Relaxed structures: Cd4STe2Se

In Cd4STe2Se, every Cd atom was replaced by Zn or Hg. Each began in the structure of Cd4STe2Se, and the atoms and the lattice relaxed within its symmetry.

Cd4STe2Se (Pmm2), relaxed in r2SCAN (VASP):
{"group": "Pmm2", "cell": {"a": 4.454, "b": 8.915, "c": 6.247}, "sites": [["Cd", "1c", 0.5, 0, 0.5135], ["Cd", "1d", 0.5, 0.5, 0.5334], ["Cd", "2g", 0, 0.2581, 0.9763], ["S", "1b", 0, 0.5, 0.7487], ["Se", "1a", 0, 0, 0.7517], ["Te", "2h", 0.5, 0.2546, 0.2501]]}

Cd4STe2Se (Pmm2), relaxed in LDA (GPAW):
{"group": "Pmm2", "cell": {"a": 4.343, "b": 8.694, "c": 6.097}, "sites": [["Cd", "1c", 0.5, 0, 0.5125], ["Cd", "1d", 0.5, 0.5, 0.5333], ["Cd", "2g", 0, 0.2583, 0.9768], ["S", "1b", 0, 0.5, 0.7485], ["Se", "1a", 0, 0, 0.7518], ["Te", "2h", 0.5, 0.2548, 0.2502]]}

Cd4STe2Se (Pmm2), relaxed in PBE+D3 (VASP):
{"group": "Pmm2", "cell": {"a": 4.438, "b": 8.886, "c": 6.214}, "sites": [["Cd", "1c", 0.5, 0, 0.5137], ["Cd", "1d", 0.5, 0.5, 0.5336], ["Cd", "2g", 0, 0.2587, 0.976], ["S", "1b", 0, 0.5, 0.748], ["Se", "1a", 0, 0, 0.7524], ["Te", "2h", 0.5, 0.2546, 0.2502]]}

Cd4STe2Se (Pmm2), relaxed in RPBE (SIESTA):
{"group": "Pmm2", "cell": {"a": 4.558, "b": 9.127, "c": 6.424}, "sites": [["Cd", "1c", 0.5, 0, 0.5144], ["Cd", "1d", 0.5, 0.5, 0.5309], ["Cd", "2g", 0, 0.2598, 0.9769], ["S", "1b", 0, 0.5, 0.7479], ["Se", "1a", 0, 0, 0.753], ["Te", "2h", 0.5, 0.2541, 0.25]]}

Zn4STe2Se (Pmm2), relaxed in r2SCAN (VASP):
{"group": "Pmm2", "cell": {"a": 4.126, "b": 8.258, "c": 5.794}, "sites": [["S", "1b", 0, 0.5, 0.749], ["Se", "1a", 0, 0, 0.7513], ["Te", "2h", 0.5, 0.2545, 0.2501], ["Zn", "1c", 0.5, 0, 0.5141], ["Zn", "1d", 0.5, 0.5, 0.5342], ["Zn", "2g", 0, 0.2599, 0.9756]]}

Zn4STe2Se (Pmm2), relaxed in LDA (GPAW):
{"group": "Pmm2", "cell": {"a": 4.042, "b": 8.09, "c": 5.673}, "sites": [["S", "1b", 0, 0.5, 0.7487], ["Se", "1a", 0, 0, 0.7517], ["Te", "2h", 0.5, 0.2547, 0.2501], ["Zn", "1c", 0.5, 0, 0.514], ["Zn", "1d", 0.5, 0.5, 0.5349], ["Zn", "2g", 0, 0.26, 0.9752]]}

Zn4STe2Se (Pmm2), relaxed in PBE+D3 (VASP):
{"group": "Pmm2", "cell": {"a": 4.123, "b": 8.252, "c": 5.783}, "sites": [["S", "1b", 0, 0.5, 0.7487], ["Se", "1a", 0, 0, 0.7517], ["Te", "2h", 0.5, 0.2549, 0.2501], ["Zn", "1c", 0.5, 0, 0.5139], ["Zn", "1d", 0.5, 0.5, 0.5357], ["Zn", "2g", 0, 0.26, 0.9748]]}

Zn4STe2Se (Pmm2), relaxed in RPBE (SIESTA):
{"group": "Pmm2", "cell": {"a": 4.27, "b": 8.546, "c": 5.998}, "sites": [["S", "1b", 0, 0.5, 0.748], ["Se", "1a", 0, 0, 0.7528], ["Te", "2h", 0.5, 0.2543, 0.2501], ["Zn", "1c", 0.5, 0, 0.5156], ["Zn", "1d", 0.5, 0.5, 0.5337], ["Zn", "2g", 0, 0.2619, 0.9748]]}

Hg4STe2Se (Pmm2), relaxed in r2SCAN (VASP):
{"group": "Pmm2", "cell": {"a": 4.482, "b": 8.977, "c": 6.289}, "sites": [["Hg", "1c", 0.5, 0, 0.5127], ["Hg", "1d", 0.5, 0.5, 0.5286], ["Hg", "2g", 0, 0.2592, 0.9788], ["S", "1b", 0, 0.5, 0.748], ["Se", "1a", 0, 0, 0.7528], ["Te", "2h", 0.5, 0.2537, 0.2502]]}

Hg4STe2Se (Pmm2), relaxed in LDA (GPAW):
{"group": "Pmm2", "cell": {"a": 4.387, "b": 8.786, "c": 6.159}, "sites": [["Hg", "1c", 0.5, 0, 0.5107], ["Hg", "1d", 0.5, 0.5, 0.5302], ["Hg", "2g", 0, 0.2586, 0.979], ["S", "1b", 0, 0.5, 0.7484], ["Se", "1a", 0, 0, 0.7522], ["Te", "2h", 0.5, 0.2543, 0.2503]]}

Hg4STe2Se (Pmm2), relaxed in PBE+D3 (VASP):
{"group": "Pmm2", "cell": {"a": 4.468, "b": 8.95, "c": 6.251}, "sites": [["Hg", "1c", 0.5, 0, 0.5144], ["Hg", "1d", 0.5, 0.5, 0.5293], ["Hg", "2g", 0, 0.2603, 0.9776], ["S", "1b", 0, 0.5, 0.7466], ["Se", "1a", 0, 0, 0.7541], ["Te", "2h", 0.5, 0.2535, 0.2502]]}

Hg4STe2Se (Pmm2), relaxed in RPBE (SIESTA):
{"group": "Pmm2", "cell": {"a": 4.595, "b": 9.199, "c": 6.442}, "sites": [["Hg", "1c", 0.5, 0, 0.5123], ["Hg", "1d", 0.5, 0.5, 0.5282], ["Hg", "2g", 0, 0.2595, 0.9794], ["S", "1b", 0, 0.5, 0.7481], ["Se", "1a", 0, 0, 0.7524], ["Te", "2h", 0.5, 0.2538, 0.2501]]}

Hg4STe2Se (Pmm2), held on the lattice of Cd4STe2Se, relaxed in r2SCAN (VASP):
{"group": "Pmm2", "cell": {"a": 4.454, "b": 8.915, "c": 6.247}, "sites": [["Hg", "1c", 0.5, 0, 0.5114], ["Hg", "1d", 0.5, 0.5, 0.5308], ["Hg", "2g", 0, 0.2584, 0.9785], ["S", "1b", 0, 0.5, 0.7484], ["Se", "1a", 0, 0, 0.7521], ["Te", "2h", 0.5, 0.2543, 0.2502]]}

Hg4STe2Se (Pmm2), held on the lattice of Cd4STe2Se, relaxed in LDA (GPAW):
{"group": "Pmm2", "cell": {"a": 4.343, "b": 8.694, "c": 6.098}, "sites": [["Hg", "1c", 0.5, 0, 0.51], ["Hg", "1d", 0.5, 0.5, 0.5322], ["Hg", "2g", 0, 0.2582, 0.9786], ["S", "1b", 0, 0.5, 0.7485], ["Se", "1a", 0, 0, 0.7518], ["Te", "2h", 0.5, 0.2548, 0.2502]]}

Hg4STe2Se (Pmm2), held on the lattice of Cd4STe2Se, relaxed in PBE+D3 (VASP):
{"group": "Pmm2", "cell": {"a": 4.438, "b": 8.886, "c": 6.214}, "sites": [["Hg", "1c", 0.5, 0, 0.5137], ["Hg", "1d", 0.5, 0.5, 0.5307], ["Hg", "2g", 0, 0.2598, 0.9774], ["S", "1b", 0, 0.5, 0.7468], ["Se", "1a", 0, 0, 0.7538], ["Te", "2h", 0.5, 0.2538, 0.2502]]}

Hg4STe2Se (Pmm2), held on the lattice of Cd4STe2Se, relaxed in RPBE (SIESTA):
{"group": "Pmm2", "cell": {"a": 4.559, "b": 9.127, "c": 6.424}, "sites": [["Hg", "1c", 0.5, 0, 0.5121], ["Hg", "1d", 0.5, 0.5, 0.5295], ["Hg", "2g", 0, 0.2593, 0.9787], ["S", "1b", 0, 0.5, 0.7481], ["Se", "1a", 0, 0, 0.7527], ["Te", "2h", 0.5, 0.254, 0.2501]]}
